SnSbPS6 (R3)

SnSbPS6 was modelled from SnP2S6 (R3) by replacing 50% of the P by Sb in an ordered pattern.

Structure relaxed by PBE+D3(BJ) in a DFT program. Also run on that structure: the hybrid HSEsol. Relaxed separately: the machine-learned potential MACE-MPA-0+D3(BJ).

Computing times, on virtual CPUs of a shared Intel Xeon (Granite Rapids) server
Method | k-points | One run
PBE+D3(BJ) | 5×5×5 | 54 s on 1 CPU
r2SCAN+rVV10 | 5×5×5 | 87 s on 1 CPU
HSEsol | 3×3×3 | 4 min on 1 CPU
MACE-MPA-0+D3(BJ) | n/a | under 1 s on 1 CPU
One run is the wall time to compute the 9-atom cell from scratch, at fixed geometry with those k-points, plus any analysis of its bands, orbitals and charges, which differs between methods.

The HSEsol k-mesh misses a band edge, which was reached by a step of 0.14 eV along the PBE+D3(BJ) bands. The formation energy's elemental references include orthorhombic P and the S8 molecule.

The crystal is trigonal (R3). Its primitive cell in POSCAR format:
SnSbPS6
1.0
-3.1085 5.3841 0
3.1085 5.3841 0
-3.1085 -1.7947 -6.574
Sb P S Sn
1 1 6 1
Direct
0.2699 0.4602 0.1903
0.3972 0.2057 0.8085
0.6103 0.5174 0.2641
0.2532 0.1365 0.2641
0.8724 0.8744 0.2641
0.451 0.4611 0.7349
0.7262 0.8228 0.7349
0.0879 0.1858 0.7349
0.666 0.6681 0.0021

At 0 K, PBE+D3(BJ) finds no imaginary vibration at the zone centre. Its PBE+D3(BJ) energy of mixing from SnP2S6 and SnSb2S6 in the R3 structure is +24 meV/atom.

Band gap (eV): PBE+D3(BJ) gives 0.72, HSEsol gives 1.46
Formation energy (eV/atom): PBE+D3(BJ) gives −0.230, MACE-MPA-0+D3(BJ) gives −0.227
Volume per atom (Å³): PBE+D3(BJ) gives 24.45, MACE-MPA-0+D3(BJ) gives 24.81
Bulk modulus (GPa): PBE+D3(BJ) gives 19, MACE-MPA-0+D3(BJ) gives 19

In PBE+D3(BJ) the gap is indirect; the valence edge is mainly S p; the conduction edge is mainly S p and Sn s.